Crystal record: MgHgCd2Te4 (I-4)

MgHgCd2Te4 was modelled from MgCdTe2 (I-42d) by replacing 50% of the Mg by Hg in an ordered pattern.

How was it computed?
We optimised the atoms and lattice with plane-wave PBEsol in our DFT code, keeping the symmetry. We then ran the hybrid HSE06 (our DFT code) on the result. For comparison we relaxed it with the machine-learned potential MACE-MPA-0.

Computing times, on virtual CPUs of a shared Intel Xeon (Granite Rapids) server
Method | k-points | One run
PBEsol (our DFT code) | 5×5×5 | 1.9 min on 1 CPU
r2SCAN (VASP) | 5×5×5 | not given
HSE06 (our DFT code) | 3×3×3 | 2.8 min on 2 CPUs
MACE-MPA-0 | n/a | under 1 s on 1 CPU
One run is the wall time to compute the 8-atom cell from scratch, at fixed geometry with those k-points, plus any analysis of its bands, orbitals and charges, which differs between methods.

Spin-orbit coupling is left out of the properties listed below, though the crystal holds Hg and Te.

Where are the atoms?
The crystal is tetragonal (I-4). Its primitive cell in JSON:
{"lattice_angstrom": [[-3.2421, 3.2421, 6.476], [3.2421, -3.2421, 6.476], [3.2421, 3.2421, -6.476]], "species": ["Hg", "Mg", "Cd", "Cd", "Te", "Te", "Te", "Te"], "fractional": [[0.75, 0.25, 0.5], [0.0, 0.0, 0.0], [0.25, 0.75, 0.5], [0.5, 0.5, 0.0], [0.6268, 0.6283, 0.5029], [0.1254, 0.1239, 0.4971], [0.8761, 0.3732, 0.0014], [0.3717, 0.8746, 0.9986]]}

What does the calculation predict?
Property | Method and value
Band gap (eV) | PBEsol gives 0.67, HSE06 gives 1.58
Formation energy (eV/atom) | PBEsol gives −0.428, MACE-MPA-0 gives −0.512
Volume per atom (Å³) | PBEsol gives 34.03, MACE-MPA-0 gives 36.36
Bulk modulus (GPa) | PBEsol gives 40, MACE-MPA-0 gives 34

In PBEsol the gap is direct; the valence edge is mainly Te p; the conduction edge is mainly Cd s, Te s and Hg s.

What is known of its stability?
At 0 K, PBEsol finds no imaginary vibration at the zone centre. Its PBEsol energy of mixing from MgCdTe2 and HgCdTe2 in the I-42d structure is +4 meV/atom.